Relaxed structures: In3P2Sb

One point defect at a time was put into In3P2Sb: P vacancy (site 2 of 3); P interstitial. The perfect cell has 24 atoms. Its lattice was held, and the atoms relaxed.

In3P2Sb (P2), relaxed in PBEsol (GPAW):
{"group": "P2", "cell": {"a": 6.071, "b": 6.09, "c": 9.591, "beta": 108.45}, "sites": [["In", "1a", 0, 0.214, 0], ["In", "1c", 0.5, 0.7858, 0], ["In", "2e", 0.1602, 0.7573, 0.3444], ["In", "2e", 0.3161, 0.2429, 0.6558], ["P", "1b", 0, 0.4999, 0.5], ["P", "1d", 0.5, 0, 0.5], ["P", "2e", 0.1619, 0.9999, 0.8238], ["Sb", "2e", 0.3331, 0.5, 0.1667]]}

A neutral P vacancy (site 2 of 3) in In3P2Sb (P2), 24-atom cell, relaxed in PBEsol (GPAW):
23
Lattice="0.0135 -8.5992 0 -8.5992 0.0135 0 2.1464 2.1464 -9.0981" pbc="T T T"
In -6.364 -4.372 -7.678
In -2.15 -4.289 -7.691
In -2.067 -0.076 -7.705
In -6.581 0.142 -7.691
P -2.313 -2.175 -6.193
P -6.294 -6.422 -6.115
Sb -1.802 -6.504 -5.964
Sb -6.8 -2.098 -6.047
In -4.215 -6.469 -4.603
In -4.398 -2.176 -4.648
In 0.496 -6.514 -4.263
In -0.481 -2.032 -4.316
P -4.337 -0.028 -3.217
P -4.28 -4.305 -3.142
P 0.041 -4.262 -3.068
In -6.554 -8.105 -1.968
In -2.085 -0.482 -2.021
In -2.116 -4.37 -1.681
In -6.41 -4.187 -1.636
Sb -2.082 -6.784 -0.32
P -2.164 -2.291 -0.169
Sb -6.488 -1.786 -0.237
P -6.411 -6.273 -0.092

A neutral P interstitial in In3P2Sb (P2), 24-atom cell, relaxed in PBEsol (GPAW):
25
Lattice="0.0135 -8.5992 0 -8.5992 0.0135 0 2.1464 2.1464 -9.0981" pbc="T T T"
In -1.763 0.031 -8.044
In -2.366 -4.21 -7.878
In -6.558 0.167 -7.738
In -6.324 -4.404 -7.537
P -1.939 -2.057 -6.575
Sb -2.173 -6.448 -6.266
P -6.459 -6.477 -6.104
Sb -6.357 -2.062 -6.096
P -3.751 -1.121 -5.899
In 0.052 -6.358 -4.654
In -0.154 -2.091 -4.664
In -4.392 -6.701 -4.636
In -4.524 -2.214 -3.824
P -0.111 0.085 -3.269
P -0.041 -4.243 -3.249
P -4.363 -4.559 -3.018
P -4.521 0.114 -2.826
In -2.115 -4.234 -1.765
In -2.184 0.072 -1.788
In -6.59 -4.381 -1.721
In -6.738 0.164 -1.618
P -1.923 -2.056 -0.444
P -6.629 -6.381 -0.147
Sb -2.093 -6.395 -0.071
Sb -6.407 -2.134 -0.147
